Relaxed structures: Hg3Zn3Se4Te2

In Hg3Zn3Se4Te2, a fraction x of the Se atoms was replaced by S. Every composition used one cell of 12 atoms with 4 of these sites, and the atoms and the lattice relaxed.

Hg3Zn3Se3STe2 (Cm), relaxed in HSE06 (VASP):
{"group": "Cm", "cell": {"a": 15.739, "b": 4.28, "c": 10.198, "beta": 105.63}, "sites": [["Hg", "2a", 0.1137, 0.5, 0.7236], ["Hg", "2a", 0.3913, 0.5, 0.7659], ["Hg", "2a", 0.4429, 0.5, 0.3756], ["S", "2a", 0.43, 0, 0.2255], ["Se", "2a", 0.0999, 0, 0.5608], ["Se", "2a", 0.3114, 0.5, 0.5009], ["Se", "2a", 0.4898, 0, 0.8561], ["Te", "2a", 0.1476, 0, 0.1822], ["Te", "2a", 0.2716, 0.5, 0.9244], ["Zn", "2a", 0.044, 0.5, 0.1097], ["Zn", "2a", 0.2214, 0, 0.4481], ["Zn", "2a", 0.2864, 0, 0.0773]]}

Hg3Zn3Se3STe2 (Cm), relaxed in PBEsol (VASP):
{"group": "Cm", "cell": {"a": 15.576, "b": 4.242, "c": 10.119, "beta": 105.69}, "sites": [["Hg", "2a", 0.115, 0.5, 0.7252], ["Hg", "2a", 0.3908, 0.5, 0.7633], ["Hg", "2a", 0.443, 0.5, 0.375], ["S", "2a", 0.4302, 0, 0.2249], ["Se", "2a", 0.1005, 0, 0.5614], ["Se", "2a", 0.31, 0.5, 0.4987], ["Se", "2a", 0.4899, 0, 0.8569], ["Te", "2a", 0.1469, 0, 0.1817], ["Te", "2a", 0.2733, 0.5, 0.9274], ["Zn", "2a", 0.0433, 0.5, 0.1092], ["Zn", "2a", 0.2208, 0, 0.4473], ["Zn", "2a", 0.2862, 0, 0.0791]]}

Hg3Zn3Se2S2Te2 (Cm), relaxed in HSE06 (VASP):
{"group": "Cm", "cell": {"a": 15.645, "b": 4.252, "c": 10.104, "beta": 105.6}, "sites": [["Hg", "2a", 0.1104, 0.5, 0.728], ["Hg", "2a", 0.3964, 0.5, 0.7717], ["Hg", "2a", 0.4427, 0.5, 0.373], ["S", "2a", 0.4309, 0, 0.2222], ["S", "2a", 0.4892, 0, 0.8559], ["Se", "2a", 0.0985, 0, 0.5632], ["Se", "2a", 0.313, 0.5, 0.504], ["Te", "2a", 0.1467, 0, 0.1814], ["Te", "2a", 0.2718, 0.5, 0.9231], ["Zn", "2a", 0.0428, 0.5, 0.0986], ["Zn", "2a", 0.2215, 0, 0.4508], ["Zn", "2a", 0.286, 0, 0.078]]}

Hg3Zn3Se2S2Te2 (Cm), relaxed in PBEsol (VASP):
{"group": "Cm", "cell": {"a": 15.485, "b": 4.213, "c": 10.021, "beta": 105.66}, "sites": [["Hg", "2a", 0.111, 0.5, 0.7293], ["Hg", "2a", 0.3965, 0.5, 0.7702], ["Hg", "2a", 0.4426, 0.5, 0.3721], ["S", "2a", 0.4311, 0, 0.2212], ["S", "2a", 0.4893, 0, 0.8569], ["Se", "2a", 0.099, 0, 0.5635], ["Se", "2a", 0.3119, 0.5, 0.5025], ["Te", "2a", 0.1462, 0, 0.1812], ["Te", "2a", 0.273, 0.5, 0.9255], ["Zn", "2a", 0.0423, 0.5, 0.0982], ["Zn", "2a", 0.2212, 0, 0.4503], ["Zn", "2a", 0.2858, 0, 0.0794]]}

Hg3Zn3SeS3Te2 (Cm), relaxed in HSE06 (VASP):
{"group": "Cm", "cell": {"a": 15.53, "b": 4.215, "c": 10.05, "beta": 105.65}, "sites": [["Hg", "2a", 0.1098, 0.5, 0.7289], ["Hg", "2a", 0.3932, 0.5, 0.7619], ["Hg", "2a", 0.4412, 0.5, 0.3787], ["S", "2a", 0.3126, 0.5, 0.5027], ["S", "2a", 0.4302, 0, 0.2258], ["S", "2a", 0.4872, 0, 0.854], ["Se", "2a", 0.1009, 0, 0.5627], ["Te", "2a", 0.1472, 0, 0.1831], ["Te", "2a", 0.2727, 0.5, 0.922], ["Zn", "2a", 0.0415, 0.5, 0.0992], ["Zn", "2a", 0.2274, 0, 0.453], ["Zn", "2a", 0.2859, 0, 0.0779]]}

Hg3Zn3SeS3Te2 (Cm), relaxed in PBEsol (VASP):
{"group": "Cm", "cell": {"a": 15.362, "b": 4.176, "c": 9.967, "beta": 105.74}, "sites": [["Hg", "2a", 0.1107, 0.5, 0.7311], ["Hg", "2a", 0.3929, 0.5, 0.7587], ["Hg", "2a", 0.4415, 0.5, 0.3787], ["S", "2a", 0.3113, 0.5, 0.5003], ["S", "2a", 0.4305, 0, 0.2253], ["S", "2a", 0.4869, 0, 0.8547], ["Se", "2a", 0.102, 0, 0.5636], ["Te", "2a", 0.1463, 0, 0.1826], ["Te", "2a", 0.2746, 0.5, 0.9248], ["Zn", "2a", 0.0405, 0.5, 0.0984], ["Zn", "2a", 0.2274, 0, 0.4523], ["Zn", "2a", 0.2855, 0, 0.0795]]}

Hg3Zn3S4Te2 (Cm), relaxed in HSE06 (VASP):
{"group": "Cm", "cell": {"a": 15.394, "b": 4.192, "c": 9.973, "beta": 105.57}, "sites": [["Hg", "2a", 0.1122, 0.5, 0.7174], ["Hg", "2a", 0.3956, 0.5, 0.7632], ["Hg", "2a", 0.442, 0.5, 0.3832], ["S", "2a", 0.0996, 0, 0.5615], ["S", "2a", 0.3103, 0.5, 0.5043], ["S", "2a", 0.4309, 0, 0.2283], ["S", "2a", 0.4904, 0, 0.8508], ["Te", "2a", 0.1467, 0, 0.1854], ["Te", "2a", 0.2724, 0.5, 0.921], ["Zn", "2a", 0.0418, 0.5, 0.0976], ["Zn", "2a", 0.2224, 0, 0.458], ["Zn", "2a", 0.2856, 0, 0.0793]]}

Hg3Zn3S4Te2 (Cm), relaxed in PBEsol (VASP):
{"group": "Cm", "cell": {"a": 15.224, "b": 4.154, "c": 9.884, "beta": 105.65}, "sites": [["Hg", "2a", 0.1136, 0.5, 0.7185], ["Hg", "2a", 0.3959, 0.5, 0.7605], ["Hg", "2a", 0.4419, 0.5, 0.3834], ["S", "2a", 0.1002, 0, 0.5619], ["S", "2a", 0.3086, 0.5, 0.5023], ["S", "2a", 0.431, 0, 0.2278], ["S", "2a", 0.4909, 0, 0.8515], ["Te", "2a", 0.1457, 0, 0.1852], ["Te", "2a", 0.2743, 0.5, 0.9236], ["Zn", "2a", 0.0407, 0.5, 0.0969], ["Zn", "2a", 0.222, 0, 0.4578], ["Zn", "2a", 0.285, 0, 0.0807]]}
